Computed properties of Na2CaMgBr6 (R3)

Na2CaMgBr6 was modelled from Li2CaMgCl6 (R3) by replacing Cl by Br, then replacing Li by Na.

Method
We optimised the atoms and lattice with plane-wave HSE06 in VASP, keeping the symmetry. We then ran G0W0@HSE06 (VASP) on the result. For comparison we relaxed it with r2SCAN (VASP).

Computing times, on virtual CPUs of a shared Intel Xeon server
Method | k-points | One run
HSE06 (VASP) | 3×3×3 | not given
r2SCAN (VASP) | 5×5×5 | not given
OFR2 (VASP) | 5×5×5 | not given
MS2 (GPAW) | 5×5×5 | 9.7 min on 4 CPUs
sX-LDA (VASP) | 3×3×3 | not given
G0W0@HSE06 (VASP) | 2×2×2 | not given
evGW0@r2SCAN (VASP) | 2×2×2 | not given
One run is the wall time to compute the 10-atom cell from scratch, at fixed geometry with those k-points, plus any analysis of its bands, orbitals and charges, which differs between methods. Semilocal runs correct the energies, forces and stresses of HSE06 (VASP) for a coarse k-mesh, and a single run's time leaves them out.

The G0W0@HSE06 gap is rough, as its basis and k-mesh aren't fully converged. The formation energy's elemental references include the Br2 molecule.

Structure
The crystal is trigonal (R3). Its primitive cell in fractional coordinates:
a, b, c = 7.695, 7.695, 7.695 Å; α, β, γ = 56.27°, 56.27°, 56.27°
Na 0.0046 0.0046 0.0046
Na 0.5065 0.5065 0.5065
Mg 0.308 0.308 0.308
Br 0.564 0.9429 0.1954
Br 0.9429 0.1954 0.564
Br 0.1954 0.564 0.9429
Br 0.0886 0.6775 0.4184
Br 0.6775 0.4184 0.0886
Br 0.4184 0.0886 0.6775
Ca 0.8061 0.8061 0.8061

Properties
Band gap (eV): HSE06 gives 5.41, G0W0@HSE06 gives 6.98, r2SCAN gives 5.05
Formation energy (eV/atom): HSE06 gives −1.865, r2SCAN gives −2.016
Volume per atom (Å³): HSE06 gives 29.45, r2SCAN gives 28.91
Harmonic-mean electron mass (m_e): HSE06 gives 0.323, r2SCAN gives 0.335

In HSE06 the gap is direct; the valence edge is mainly Br p; the conduction edge is mainly Br s and Mg s. The self-consistent evGW0@r2SCAN in the program VASP gives a band gap of 7.11 eV.

Stability
At 0 K, the machine-learned potential PET-MAD-S 1.6 finds no imaginary vibration in a supercell of 80 atoms.